Relaxed structures: MnCo2Zn3

Biaxial strain was applied to MnCo2Zn3 in the (001) plane. Positive strain is tensile. Indices refer to the conventional cell of the ordered crystal (Cmmm). On the tetragonal axes of the simpler crystal in which Mn and Co aren't told apart, (001) is of the type {001}. The atoms and the rest of the lattice relaxed, so that the only stress is the imposed one.

MnCo2Zn3 (Cmmm), -0.5% biaxial strain in the (001) plane, spin-polarized, relaxed in PBEsol (GPAW):
{"group": "Cmmm", "cell": {"a": 3.599, "b": 10.789, "c": 3.693}, "sites": [["Co", "4i", 0, 0.3335, 0], ["Mn", "2a", 0, 0, 0], ["Zn", "2c", 0, 0.5, 0.5], ["Zn", "4j", 0, 0.1693, 0.5]]}

MnCo2Zn3 (Cmmm), +0.5% biaxial strain in the (001) plane, spin-polarized, relaxed in PBEsol (GPAW):
{"group": "Cmmm", "cell": {"a": 3.636, "b": 10.897, "c": 3.641}, "sites": [["Co", "4i", 0, 0.3338, 0], ["Mn", "2a", 0, 0, 0], ["Zn", "2c", 0, 0.5, 0.5], ["Zn", "4j", 0, 0.1697, 0.5]]}

MnCo2Zn3 (Cmmm), +1% biaxial strain in the (001) plane, spin-polarized, relaxed in PBEsol (GPAW):
{"group": "Cmmm", "cell": {"a": 3.654, "b": 10.952, "c": 3.615}, "sites": [["Co", "4i", 0, 0.3341, 0], ["Mn", "2a", 0, 0, 0], ["Zn", "2c", 0, 0.5, 0.5], ["Zn", "4j", 0, 0.1699, 0.5]]}

MnCo2Zn3 (Cmmm), +1% biaxial strain in the (001) plane, other dimensions held, spin-polarized, relaxed in PBEsol (GPAW):
{"group": "Cmmm", "cell": {"a": 3.654, "b": 10.952, "c": 3.667}, "sites": [["Co", "4i", 0, 0.3338, 0], ["Mn", "2a", 0, 0, 0], ["Zn", "2c", 0, 0.5, 0.5], ["Zn", "4j", 0, 0.1697, 0.5]]}
